MgPd4Zn2Ga (P4/mmm)

The starting structure is a calculated one from the Open Quantum Materials Database.

Method
Structure relaxed by r2SCAN in our DFT code. Relaxed separately: the hybrid HSE06 (our DFT code) and PBEsol (our DFT code).

Computing times, on virtual CPUs of a shared AMD EPYC server
Method | k-points | One run
r2SCAN (our DFT code) | 10×10×6 | 84 s on 1 CPU
PBEsol (our DFT code) | 10×10×6 | 53 s on 1 CPU
r2SCAN+SOC (our DFT code) | 10×10×6 | 76 s on 2 CPUs
HSE06 (our DFT code) | 8×8×5 | 40 s on 6 CPUs
One run is the wall time to compute the 8-atom cell from scratch, at fixed geometry with those k-points, plus any analysis of its bands, orbitals and charges, which differs between methods.

The resistivity is only the part that phonons cause in a perfect, ordered crystal, by the Boltzmann equation with harmonic phonons and no thermal expansion. In tests, half of 74 compounds measured 1.1 to 2 times r2SCAN's value, or 1.2 to 2.1 times PBEsol's, in part from their defects. A quarter measured more, carbides often several times as much, and a few about a third less than was computed. The mean over directions is the inverse of the mean conductivity, and is near a polycrystal's value. HSE06 tends to make a metal's bands too wide and its moments too large, so a GGA is often nearer to measurement.

Structure
{"space_group": "P4/mmm (No. 123)", "abc_angstrom": [4.094, 4.094, 6.894], "angles": [90, 90, 90], "sites": [["Mg", "1a", 0, 0, 0], ["Zn", "1b", 0, 0, 0.5], ["Zn", "1c", 0.5, 0.5, 0], ["Ga", "1d", 0.5, 0.5, 0.5], ["Pd", "4i", 0, 0.5, 0.2605]]}

Properties
Property | Method and value
Formation energy (eV/atom) | r2SCAN gives −0.644, HSE06 gives −0.792, PBEsol gives −0.641
Volume per atom (Å³) | r2SCAN gives 14.45, HSE06 gives 14.60, PBEsol gives 14.24
Resistivity from phonons at 300 K (mean over directions), in μΩ cm | r2SCAN gives 5.89, PBEsol gives 5.31
Bulk modulus (GPa) | PBEsol gives 147

It has no band gap in r2SCAN. It has none in HSE06 either. Local-orbital BLYP in the program SIESTA disagrees on the volume per atom, giving 15.75 Å³.

Stability
At 0 K, r2SCAN finds no imaginary vibration in a supercell of 144 atoms.